Relaxed structures: W2Mo2S3Se5

In W2Mo2S3Se5, every Mo atom was replaced by Ti or Re. Each began in the structure of W2Mo2S3Se5, and the atoms and the lattice relaxed within its symmetry.

W2Ti2S3Se5 (P3m1), relaxed in PBE+D3(BJ) (VASP):
{"group": "P3m1", "cell": {"a": 3.303, "c": 24.666}, "sites": [["S", "1a", 0, 0, 0.0638], ["S", "1a", 0, 0, 0.5596], ["S", "1c", "2/3", "1/3", 0.3118], ["Se", "1a", 0, 0, 0.1934], ["Se", "1a", 0, 0, 0.6873], ["Se", "1c", "2/3", "1/3", 0.4397], ["Se", "1c", "2/3", "1/3", 0.809], ["Se", "1c", "2/3", "1/3", 0.9449], ["Ti", "1a", 0, 0, 0.3708], ["Ti", "1c", "2/3", "1/3", 0.6179], ["W", "1a", 0, 0, 0.877], ["W", "1c", "2/3", "1/3", 0.1248]]}

W2Re2S3Se5 (P3m1), unstable to distortion according to a learned potential, relaxed in PBE+D3(BJ) (VASP):
{"group": "P3m1", "cell": {"a": 3.225, "c": 24.884}, "sites": [["Re", "1a", 0, 0, 0.372], ["Re", "1c", "2/3", "1/3", 0.6172], ["S", "1a", 0, 0, 0.0633], ["S", "1a", 0, 0, 0.5577], ["S", "1c", "2/3", "1/3", 0.3134], ["Se", "1a", 0, 0, 0.1941], ["Se", "1a", 0, 0, 0.6872], ["Se", "1c", "2/3", "1/3", 0.4432], ["Se", "1c", "2/3", "1/3", 0.807], ["Se", "1c", "2/3", "1/3", 0.9443], ["W", "1a", 0, 0, 0.8756], ["W", "1c", "2/3", "1/3", 0.125]]}
